Computed properties of CaZn2O3 (P63mc)

This crystal was derived from MgZn2O3 (P63mc; itself made from ZnO by substitution) by replacing Mg by Ca.

Structure relaxed by r2SCAN in our DFT code. Also run on that structure: the hybrid HSE06 (our DFT code).

Computing times, on virtual CPUs of a shared AMD EPYC server
Method | k-points | One run
r2SCAN (our DFT code) | 9×9×2 | 50 s on 1 CPU
r2SCAN+D4 (our DFT code) | 9×9×2 | 27 s on 1 CPU
MGGAC (VASP) | 9×9×2 | not given
HSE06 (our DFT code) | 5×5×1 | 47 s on 1 CPU
DD-r2SCANH (our DFT code) | 5×5×1 | 68 s on 1 CPU
One run is the wall time to compute the 12-atom cell from scratch, at fixed geometry with those k-points, plus any analysis of its bands, orbitals and charges, which differs between methods. One run of DD-r2SCANH (our DFT code) leaves out the run for its permittivity.

For the thermal conductivity, force constants were fitted to randomly displaced supercells, with k-meshes of their own, for the phonons' Boltzmann equation with three-phonon, four-phonon and isotope scattering. The crystal is perfect, ordered and at its 0 K volume, and conduction and scattering by electrons are left out. With r2SCAN or PBEsol, half of about 90 measured crystals came within a fifth and nine in ten within a factor of 2, not counting the softest and most anharmonic, for which no value is given. A random alloy can conduct several times less than an ordered one, and tens of times less if its masses differ widely. A learned potential lacks long-range dipole forces, and is typically 10 to 25% from DFT.

Band gap (eV): r2SCAN gives 1.74, HSE06 gives 2.94
Formation energy (eV/atom): r2SCAN gives −2.013
Volume per atom (Å³): r2SCAN gives 13.56
Mean lattice thermal conductivity at 300 K (W/(m K)): r2SCAN gives 11.1

In r2SCAN the gap is direct; the valence edge is mainly O p and Zn d; the conduction edge is mainly Zn s and O s. The hybrid DD-r2SCANH in our DFT code disagrees on the band gap, giving 3.96 eV.

At 0 K, r2SCAN finds no imaginary vibration at the zone centre.

data_CaZn2O3
_symmetry_space_group_name_H-M 'P63mc'
_symmetry_Int_Tables_number 186
_cell_length_a 3.401
_cell_length_b 3.401
_cell_length_c 16.241
_cell_angle_alpha 90
_cell_angle_beta 90
_cell_angle_gamma 120
loop_
_atom_site_label
_atom_site_fract_x
_atom_site_fract_y
_atom_site_fract_z
O1 0.6667 0.3333 0.2802
O2 0.3333 0.6667 0.1281
O3 0.3333 0.6667 0.4726
Ca1 0.3333 0.6667 0.3317
Zn1 0.6667 0.3333 0.1602
Zn2 0.3333 0.6667 0.0075